Relaxed structures: Ga2NP

In Ga2NP, one N atom in 8 (site 1 of 2) was replaced by O, Si or S. All runs used one cell of 32 atoms, in which the atoms and the lattice relaxed.

Ga2NP (P3m1), relaxed in r2SCAN (VASP):
{"group": "P3m1", "cell": {"a": 3.526, "c": 11.585}, "sites": [["Ga", "1a", 0, 0, 0.2146], ["Ga", "1a", 0, 0, 0.7842], ["Ga", "1c", "2/3", "1/3", 0.4987], ["Ga", "1c", "2/3", "1/3", 0.9986], ["N", "1a", 0, 0, 0.0448], ["N", "1c", "2/3", "1/3", 0.8308], ["P", "1a", 0, 0, 0.5806], ["P", "1c", "2/3", "1/3", 0.2977]]}

O substituting for N (site 1 of 2) in Ga2NP (P3m1), 1 in 8, relaxed in r2SCAN (VASP):
{"group": "P3m1", "cell": {"a": 7.104, "c": 11.554}, "sites": [["Ga", "1a", 0, 0, 0.4995], ["Ga", "1a", 0, 0, 0.9975], ["Ga", "1c", "2/3", "1/3", 0.2168], ["Ga", "1c", "2/3", "1/3", 0.7862], ["Ga", "3d", 0.0001, 0.5001, 0.5015], ["Ga", "3d", 0.1664, 0.3327, 0.785], ["Ga", "3d", 0.1744, 0.3488, 0.2158], ["Ga", "3d", 0.5006, 0.0012, 0.0003], ["N", "1c", "2/3", "1/3", 0.9567], ["N", "3d", 0.0014, 0.5007, 0.1692], ["N", "3d", 0.1656, 0.3312, 0.956], ["O", "1a", 0, 0, 0.1665], ["P", "1a", 0, 0, 0.7019], ["P", "1c", "2/3", "1/3", 0.4207], ["P", "3d", 0.167, 0.334, 0.4197], ["P", "3d", 0.5002, 0.0005, 0.7038]]}

O substituting for N (site 1 of 2) in Ga2NP (P3m1), 1 in 8, relaxed in PBEsol (VASP):
{"group": "P3m1", "cell": {"a": 7.083, "c": 11.533}, "sites": [["Ga", "1a", 0, 0, 0.4998], ["Ga", "1a", 0, 0, 0.9973], ["Ga", "1c", "2/3", "1/3", 0.2164], ["Ga", "1c", "2/3", "1/3", 0.7869], ["Ga", "3d", 0.0002, 0.5001, 0.5017], ["Ga", "3d", 0.1664, 0.3327, 0.7857], ["Ga", "3d", 0.1746, 0.3491, 0.2154], ["Ga", "3d", 0.5006, 0.0013, 0], ["N", "1c", "2/3", "1/3", 0.9572], ["N", "3d", 0.0014, 0.5007, 0.1691], ["N", "3d", 0.1656, 0.3312, 0.9564], ["O", "1a", 0, 0, 0.1668], ["P", "1a", 0, 0, 0.7018], ["P", "1c", "2/3", "1/3", 0.4202], ["P", "3d", 0.167, 0.3339, 0.4191], ["P", "3d", 0.5003, 0.0005, 0.7037]]}

Si substituting for N (site 1 of 2) in Ga2NP (P3m1), 1 in 8, relaxed in r2SCAN (VASP):
{"group": "P3m1", "cell": {"a": 7.128, "c": 11.815}, "sites": [["Ga", "1a", 0, 0, 0.4984], ["Ga", "1a", 0, 0, 0.9875], ["Ga", "1c", "2/3", "1/3", 0.2112], ["Ga", "1c", "2/3", "1/3", 0.7945], ["Ga", "3d", 0.0086, 0.5043, 0.0013], ["Ga", "3d", 0.169, 0.3381, 0.7819], ["Ga", "3d", 0.1822, 0.3643, 0.2211], ["Ga", "3d", 0.5028, 0.0057, 0.5062], ["N", "1c", "2/3", "1/3", 0.9599], ["N", "3d", 0.0078, 0.5039, 0.1683], ["N", "3d", 0.1723, 0.3446, 0.9455], ["P", "1a", 0, 0, 0.6995], ["P", "1c", "2/3", "1/3", 0.4163], ["P", "3d", 0.1715, 0.343, 0.4249], ["P", "3d", 0.5038, 0.0075, 0.7018], ["Si", "1a", 0, 0, 0.1799]]}

Si substituting for N (site 1 of 2) in Ga2NP (P3m1), 1 in 8, relaxed in PBEsol (VASP):
{"group": "P3m1", "cell": {"a": 7.103, "c": 11.808}, "sites": [["Ga", "1a", 0, 0, 0.4972], ["Ga", "1a", 0, 0, 0.9882], ["Ga", "1c", "2/3", "1/3", 0.21], ["Ga", "1c", "2/3", "1/3", 0.7963], ["Ga", "3d", 0.0089, 0.5044, 0.0009], ["Ga", "3d", 0.1688, 0.3376, 0.7826], ["Ga", "3d", 0.1831, 0.3662, 0.2205], ["Ga", "3d", 0.5033, 0.0065, 0.507], ["N", "1c", "2/3", "1/3", 0.9611], ["N", "3d", 0.0078, 0.5039, 0.1678], ["N", "3d", 0.1721, 0.3442, 0.9459], ["P", "1a", 0, 0, 0.6984], ["P", "1c", "2/3", "1/3", 0.4152], ["P", "3d", 0.1721, 0.3443, 0.424], ["P", "3d", 0.5042, 0.0084, 0.7021], ["Si", "1a", 0, 0, 0.1815]]}

S substituting for N (site 1 of 2) in Ga2NP (P3m1), 1 in 8, relaxed in r2SCAN (VASP):
{"group": "P3m1", "cell": {"a": 7.176, "c": 11.658}, "sites": [["Ga", "1a", 0, 0, 0.4977], ["Ga", "1a", 0, 0, 0.9772], ["Ga", "1c", "2/3", "1/3", 0.2133], ["Ga", "1c", "2/3", "1/3", 0.7891], ["Ga", "3d", 0.0033, 0.5017, 0.9992], ["Ga", "3d", 0.1679, 0.3357, 0.7809], ["Ga", "3d", 0.1905, 0.3811, 0.2247], ["Ga", "3d", 0.5023, 0.0046, 0.5038], ["N", "1c", "2/3", "1/3", 0.9583], ["N", "3d", 0.0078, 0.5039, 0.1689], ["N", "3d", 0.1677, 0.3353, 0.9499], ["P", "1a", 0, 0, 0.7015], ["P", "1c", "2/3", "1/3", 0.4188], ["P", "3d", 0.1691, 0.3383, 0.425], ["P", "3d", 0.502, 0.0039, 0.7037], ["S", "1a", 0, 0, 0.1762]]}

S substituting for N (site 1 of 2) in Ga2NP (P3m1), 1 in 8, relaxed in PBEsol (VASP):
{"group": "P3m1", "cell": {"a": 7.154, "c": 11.63}, "sites": [["Ga", "1a", 0, 0, 0.4975], ["Ga", "1a", 0, 0, 0.9772], ["Ga", "1c", "2/3", "1/3", 0.2123], ["Ga", "1c", "2/3", "1/3", 0.79], ["Ga", "3d", 0.0035, 0.5017, 0.9987], ["Ga", "3d", 0.1678, 0.3356, 0.7816], ["Ga", "3d", 0.1905, 0.3811, 0.2242], ["Ga", "3d", 0.5027, 0.0053, 0.5042], ["N", "1c", "2/3", "1/3", 0.9591], ["N", "3d", 0.0074, 0.5037, 0.1686], ["N", "3d", 0.1677, 0.3355, 0.9504], ["P", "1a", 0, 0, 0.7012], ["P", "1c", "2/3", "1/3", 0.4176], ["P", "3d", 0.1694, 0.3389, 0.4246], ["P", "3d", 0.5021, 0.0043, 0.7038], ["S", "1a", 0, 0, 0.177]]}
